Relaxed structures: SnGeSi

In SnGeSi, every Si atom was replaced by C or Pb. Each began in the structure of SnGeSi, and the atoms and the lattice relaxed within its symmetry.

SnGeC (Imm2), relaxed in r2SCAN (VASP):
{"group": "Imm2", "cell": {"a": 3.273, "b": 12.206, "c": 5.224}, "sites": [["C", "4d", 0, 0.307, 0.7504], ["Ge", "4d", 0, 0.2027, 0.4648], ["Sn", "2a", 0, 0, 0.676], ["Sn", "2b", 0, 0.5, 0.6438]]}

SnGeC (Imm2), relaxed in PBEsol (GPAW):
{"group": "Imm2", "cell": {"a": 3.268, "b": 12.095, "c": 5.223}, "sites": [["C", "4d", 0, 0.1912, 0.2517], ["Ge", "4d", 0, 0.2978, 0.5361], ["Sn", "2a", 0, 0, 0.3541], ["Sn", "2b", 0, 0.5, 0.3203]]}

SnGePb (Imm2), relaxed in PBEsol (GPAW):
{"group": "Imm2", "cell": {"a": 4.52, "b": 13.489, "c": 6.382}, "sites": [["Ge", "4d", 0, 0.3352, 0.5033], ["Pb", "4d", 0, 0.1736, 0.7607], ["Sn", "2a", 0, 0, 0.4923], ["Sn", "2b", 0, 0.5, 0.7299]]}
